Relaxed structures: SbI3

In SbI3, one Sb atom in 8 was replaced by Zn, As or Pb. All runs used one cell of 32 atoms, in which the atoms and the lattice relaxed.

SbI3 (R-3), relaxed in r2SCAN+D3(BJ) (VASP):
{"group": "R-3", "cell": {"a": 7.446, "c": 20.821}, "sites": [["I", "18f", 0.0032, 0.6624, 0.4149], ["Sb", "6c", 0, 0, 0.1681]]}

SbI3 (R-3), relaxed in rev-vdW-DF2 (VASP):
{"group": "R-3", "cell": {"a": 7.431, "c": 20.623}, "sites": [["I", "18f", 0.0002, 0.331, 0.7468], ["Sb", "6c", 0, 0, 0.1671]]}

Zn substituting for Sb in SbI3 (R-3), 1 in 8, relaxed in r2SCAN+D3(BJ) (VASP):
{"group": "R3", "cell": {"a": 14.708, "c": 20.764}, "sites": [["I", "9b", 0, 0.3343, 0.2524], ["I", "9b", 0.0015, 0.8442, 0.2479], ["I", "9b", 0.0021, 0.6683, 0.0807], ["I", "9b", 0.0026, 0.8313, 0.5865], ["I", "9b", 0.0032, 0.1585, 0.0857], ["I", "9b", 0.1631, 0.4962, 0.0802], ["I", "9b", 0.1654, 0.0009, 0.7473], ["I", "9b", 0.1673, 0.1654, 0.9189], ["Sb", "3a", 0, 0, 0.8327], ["Sb", "9b", 0.0034, 0.5011, 0.1673], ["Sb", "9b", 0.0096, 0.5054, 0.8328], ["Zn", "3a", 0, 0, 0.1686]]}

Zn substituting for Sb in SbI3 (R-3), 1 in 8, relaxed in rev-vdW-DF2 (VASP):
{"group": "R3", "cell": {"a": 14.686, "c": 20.531}, "sites": [["I", "9b", 0.0001, 0.833, 0.5875], ["I", "9b", 0.0002, 0.6679, 0.079], ["I", "9b", 0.0008, 0.3357, 0.5873], ["I", "9b", 0.0013, 0.1679, 0.7465], ["I", "9b", 0.0013, 0.8327, 0.92], ["I", "9b", 0.1578, 0.1563, 0.2494], ["I", "9b", 0.1579, 0.0004, 0.0838], ["I", "9b", 0.1669, 0.4989, 0.0794], ["Sb", "3a", 0, 0, 0.8328], ["Sb", "9b", 0.0034, 0.5016, 0.1672], ["Sb", "9b", 0.0096, 0.5049, 0.833], ["Zn", "3a", 0, 0, 0.1678]]}

As substituting for Sb in SbI3 (R-3), 1 in 8, relaxed in r2SCAN+D3(BJ) (VASP):
{"group": "R3", "cell": {"a": 14.819, "c": 20.778}, "sites": [["As", "3a", 0, 0, 0.169], ["I", "9b", 0.0002, 0.8438, 0.2489], ["I", "9b", 0.0008, 0.3366, 0.2524], ["I", "9b", 0.0011, 0.1584, 0.0851], ["I", "9b", 0.0047, 0.669, 0.0803], ["I", "9b", 0.1629, 0.6667, 0.252], ["I", "9b", 0.1632, 0.4941, 0.0811], ["I", "9b", 0.1654, 0.0012, 0.748], ["I", "9b", 0.1672, 0.6685, 0.5852], ["Sb", "3a", 0, 0, 0.8321], ["Sb", "9b", 0.0002, 0.5001, 0.168], ["Sb", "9b", 0.0036, 0.5017, 0.8319]]}

As substituting for Sb in SbI3 (R-3), 1 in 8, relaxed in rev-vdW-DF2 (VASP):
{"group": "R3", "cell": {"a": 14.789, "c": 20.563}, "sites": [["As", "3a", 0, 0, 0.1679], ["I", "9b", 0.0008, 0.8323, 0.9199], ["I", "9b", 0.001, 0.1667, 0.7466], ["I", "9b", 0.0024, 0.3347, 0.5874], ["I", "9b", 0.0029, 0.6689, 0.0786], ["I", "9b", 0.1583, 0.1567, 0.2503], ["I", "9b", 0.1594, 0.0014, 0.0836], ["I", "9b", 0.1655, 0.6671, 0.2535], ["I", "9b", 0.1657, 0.4969, 0.0797], ["Sb", "3a", 0, 0, 0.8328], ["Sb", "9b", 0.0003, 0.5003, 0.1673], ["Sb", "9b", 0.0034, 0.5014, 0.8328]]}

Pb substituting for Sb in SbI3 (R-3), 1 in 8, relaxed in r2SCAN+D3(BJ) (VASP):
{"group": "R3", "cell": {"a": 14.894, "c": 20.819}, "sites": [["I", "9b", 0.0003, 0.6659, 0.0832], ["I", "9b", 0.0009, 0.1671, 0.4145], ["I", "9b", 0.0034, 0.3351, 0.251], ["I", "9b", 0.0048, 0.8348, 0.5858], ["I", "9b", 0.0068, 0.8298, 0.2538], ["I", "9b", 0.0103, 0.1807, 0.0777], ["I", "9b", 0.1652, 0.003, 0.748], ["I", "9b", 0.1691, 0.1609, 0.9198], ["Pb", "3a", 0, 0, 0.1659], ["Sb", "3a", 0, 0, 0.833], ["Sb", "9b", 0.001, 0.5016, 0.8326], ["Sb", "9b", 0.0025, 0.5001, 0.1674]]}

Pb substituting for Sb in SbI3 (R-3), 1 in 8, relaxed in rev-vdW-DF2 (VASP):
{"group": "R3", "cell": {"a": 14.862, "c": 20.6}, "sites": [["I", "9b", 0.0002, 0.3347, 0.9193], ["I", "9b", 0.0003, 0.1653, 0.413], ["I", "9b", 0.0009, 0.6649, 0.415], ["I", "9b", 0.003, 0.8274, 0.2554], ["I", "9b", 0.0035, 0.8361, 0.5868], ["I", "9b", 0.0062, 0.1782, 0.0764], ["I", "9b", 0.1652, 0.0002, 0.7467], ["I", "9b", 0.1687, 0.1639, 0.9211], ["Pb", "3a", 0, 0, 0.1663], ["Sb", "3a", 0, 0, 0.8335], ["Sb", "9b", 0.0013, 0.5017, 0.8327], ["Sb", "9b", 0.0018, 0.4998, 0.1669]]}
